Y2Zn2Cu (C2/m)

This crystal was modelled from La2Au2Cu (C2/m) by replacing Au by Zn, then replacing La by Y.

How was it computed?
Our DFT code relaxed the cell in PBEsol, with our DFT code's soft PAW datasets, plane waves to 420 eV, Gaussian smearing of 0.1 eV. A copy was also relaxed with the hybrid HSE06 (our DFT code), the machine-learned potential PET-OMat-S and r2SCAN (our DFT code).

Computing times, on virtual CPUs of a shared AMD EPYC server
Method | k-points | One run
PBEsol (our DFT code) | 8×8×3 | 53 s on 1 CPU
r2SCAN (our DFT code) | 8×8×3 | 52 s on 1 CPU
r2SCAN-L (VASP) | 8×8×3 | not given
HSE06 (our DFT code) | 8×8×3 | 50 s on 8 CPUs
HISS (our DFT code) | 8×8×3 | 59 s on 8 CPUs
PET-OMat-S | n/a | under 1 s on 1 CPU
One run is the wall time to compute the 10-atom cell from scratch, at fixed geometry with those k-points, plus any analysis of its bands, orbitals and charges, which differs between methods.

HSE06 tends to make a metal's bands too wide and its moments too large, so a GGA is often nearer to measurement. The density of states is a broadened average over interpolated bands, and can be 20% or more from the value at the Fermi level itself.

Where are the atoms?
data_Y2Zn2Cu
_symmetry_space_group_name_H-M 'C2/m'
_symmetry_Int_Tables_number 12
_cell_length_a 9.775
_cell_length_b 4.362
_cell_length_c 10.423
_cell_angle_alpha 90
_cell_angle_beta 116.47
_cell_angle_gamma 90
loop_
_atom_site_label
_atom_site_fract_x
_atom_site_fract_y
_atom_site_fract_z
Cu1 0.2744 0 0.6512
Y1 0.0144 0 0.3349
Y2 0.1994 0 0.1121
Zn1 0.3541 0 0.4373
Zn2 0.4945 0 0.1164

What does the calculation predict?
Property | PBEsol | HSE06 | PET-OMat-S | r2SCAN
Formation energy (eV/atom) | −0.318 | −0.331 | −0.324 | −0.354
Volume per atom (Å³) | 19.89 | 21.09 | 20.90 | 20.53
Bulk modulus (GPa) | 75 | n/a | 65 | 72
Density of states at E_F (states/eV per atom) | 0.77 | 0.51 | n/a | 0.67
Shear modulus (GPa) | 25 | n/a | 19 | 27
Debye temperature from elasticity (K) | 248 | n/a | 218 | 259
Highest phonon at Γ (cm⁻¹) | 209 | n/a | 196 | 204

It has no band gap in PBEsol. It has none in HSE06 or HISS either.

What is known of its stability?
At 0 K, PBEsol finds no imaginary vibration at the zone centre.